Relaxed structures: Ag2SeO3

The amount of P in Ag2SeO3 was varied, by putting it in place of one O atom (site 3 of 3) in cells of 48 and 24 atoms. In each cell the atoms and the lattice relaxed.

Ag2SeO3 (P21/c), relaxed in PBEsol:
{"group": "P2_1/c", "cell": {"a": 4.785, "b": 9.675, "c": 7.311, "beta": 92.08}, "sites": [["Ag", "4e", 0.2513, 0.0598, 0.9176], ["Ag", "4e", 0.2682, 0.7443, 0.389], ["O", "4e", 0.1385, 0.6208, 0.1249], ["O", "4e", 0.2504, 0.5217, 0.7095], ["O", "4e", 0.286, 0.2493, 0.7365], ["Se", "4e", 0.2238, 0.1077, 0.3706]]}

P substituting for O (site 3 of 3) in Ag2SeO3 (P21/c), 4.17% P, spin-polarized, relaxed in PBEsol:
48
Lattice="-4.9767 0.1472 7.1697 4.5845 0.1341 7.5053 -0.0146 10.0415 0.1922" pbc="T T T"
O 1.037 4.428 1.946
P 1.167 7.466 2.368
Ag -1.242 7.692 2.414
Se -1.236 1.151 2.676
O 0.485 1.233 2.807
Ag -1.245 4.489 2.845
Ag 0.322 6.367 4.328
Ag 1.073 2.497 4.672
O -1.358 5.279 5.222
O -0.734 9.339 5.211
Se 0.981 9.266 5.158
O -1.352 2.632 5.409
O -3.345 7.633 5.567
O -3.682 0.217 5.684
O 1.228 7.793 6.037
O 1.404 0.397 6.164
O -4.254 3.722 6.264
Se 3.594 3.944 6.371
Se -1.161 4.043 6.417
O 0.55 4.004 6.548
Ag 3.477 7.634 6.626
Ag 3.658 0.706 6.822
Ag -1.401 0.867 6.83
Ag -1.408 7.917 6.895
Ag -3.78 9.38 7.938
Ag -3.77 2.347 8.018
Se -3.903 5.905 7.985
O 3.955 5.997 8.029
Ag 0.878 2.704 8.344
O -0.823 6.348 8.398
Ag 0.787 9.714 8.447
Se 0.902 6.229 8.531
O -1.49 10.165 9.133
O 3.088 2.636 9.16
O -1.742 2.743 9.245
O 3.126 10.064 9.185
O 1.148 7.632 9.562
O 1.056 4.984 9.694
Ag -1.501 7.81 10.115
Se -1.382 1.368 10.171
O 0.36 1.493 10.224
Ag -2.43 4.855 10.588
Ag 1.122 2.724 11.922
Ag 0.997 5.785 11.859
O -0.822 8.96 11.967
Se 0.89 9.163 12.141
O -1.284 5.322 12.305
O -1.704 2.708 12.57

P substituting for O (site 3 of 3) in Ag2SeO3 (P21/c), 8.33% P, relaxed in PBEsol:
24
Lattice="-4.6692 0.0703 -0.0222 0.4103 -0.394 -7.084 0.1664 -10.6247 -0.5393" pbc="T T T"
Ag -3.136 -8.221 -6.823
O -0.099 -4.83 -6.799
Se -3.069 -4.831 -6.542
Ag -3.14 -1.221 -6.247
O -0.925 -8.343 -6.099
O -1.017 -0.342 -5.626
O -3.024 -6.18 -5.452
Se -0.748 -9.677 -5.016
P -2.88 -3.18 -4.886
O -3.704 -9.517 -4.839
Ag -0.689 -6.309 -4.767
Ag -0.556 -2.73 -4.546
Ag -3.455 -8.1 -3.106
Ag -3.488 -4.578 -3.028
O -1.289 -5.267 -2.75
O -0.408 -1.221 -2.487
O -1.254 -7.902 -2.435
Se -3.368 -1.075 -2.411
O -3.038 -10.447 -1.734
O -3.973 -6.372 -1.58
Se -1.058 -6.441 -1.507
O -3.07 -2.479 -1.458
Ag -0.686 -9.838 -1.23
Ag -1.038 -2.282 -0.378

P substituting for O (site 3 of 3) in Ag2SeO3 (P21/c), 8.33% P, relaxed in HSE06:
24
Lattice="-4.7803 0.0198 -0.0987 0.3022 -0.2859 -7.2244 0.0401 -11.0091 -0.3713" pbc="T T T"
Ag -3.318 -8.338 -6.864
O -0.221 -4.873 -6.698
Se -3.341 -4.866 -6.477
O -1.059 -8.766 -6.271
Ag -3.316 -1.135 -6.218
O -0.954 -0.377 -5.857
O -3.258 -6.216 -5.428
Se -0.851 -10.056 -5.17
O -3.956 -9.905 -5.024
Ag -0.912 -6.628 -4.916
P -3.182 -3.223 -4.83
Ag -0.812 -2.829 -4.455
Ag -3.532 -8.514 -3.207
Ag -3.549 -4.846 -3.011
O -1.256 -5.385 -2.696
O -1.289 -8.012 -2.63
O -0.495 -1.148 -2.381
Se -3.609 -0.994 -2.248
O -3.498 -10.661 -1.557
O -4.143 -6.681 -1.606
Se -1.07 -6.673 -1.595
Ag -1.124 -10.076 -1.263
O -3.369 -2.261 -1.135
Ag -1.143 -2.84 -0.795
